Computed properties of Pt6SiGe (I-42m)

This crystal was modelled from Pt6GaGe (I-42m) by replacing Ga by Si.

How was it computed?
The DFT code relaxed the cell in PBEsol, with the DFT code's soft PAW datasets, plane waves to 420 eV, Gaussian smearing of 0.1 eV. A copy was also relaxed with the hybrid HSE06 and the machine-learned potential MACE-MPA-0.

Computing times, on virtual CPUs of a shared AMD EPYC server
Method | k-points | One run
PBEsol | 9×9×9 | 59 s on 1 CPU
r2SCAN | 9×9×9 | 90 s on 1 CPU
HSE06 | 7×7×7 | 59 s on 8 CPUs
MACE-MPA-0 | n/a | under 1 s on 1 CPU
One run is the wall time to compute the 8-atom cell from scratch, at fixed geometry with those k-points, plus any analysis of its bands, orbitals and charges, which differs between methods.

A machine-learned potential finds that this structure, once disturbed, distorts and gains at least 15 meV per atom. HSE06 tends to make a metal's bands too wide and its moments too large, so a GGA is often nearer to measurement. The density of states is a broadened average over interpolated bands, and can be 20% or more from the value at the Fermi level itself.

Where are the atoms?
data_Pt6SiGe
_symmetry_space_group_name_H-M 'I-42m'
_symmetry_Int_Tables_number 121
_cell_length_a 5.464
_cell_length_b 5.464
_cell_length_c 7.916
_cell_angle_alpha 90
_cell_angle_beta 90
_cell_angle_gamma 90
loop_
_atom_site_label
_atom_site_fract_x
_atom_site_fract_y
_atom_site_fract_z
Si1 0 0 0
Ge1 0 0 0.5
Pt1 0 0.5 0
Pt2 0.3118 0.3118 0.2562

What does the calculation predict?
Method | Formation energy (eV/atom) | Volume per atom (Å³) | Density of states at E_F (states/eV per atom) | Highest phonon at Γ (cm⁻¹)
PBEsol | −0.433 | 14.77 | 0.28 | 367
HSE06 | −0.542 | 14.86 | 0.16 | n/a
MACE-MPA-0 | −0.410 | 15.25 | n/a | 358

It has no band gap in PBEsol, and the states at the Fermi level are mainly Pt d. It has none in HSE06 either.

What is known of its stability?
At 0 K, PBEsol finds it unstable, with imaginary vibration at the zone centre (down to 53i cm⁻¹).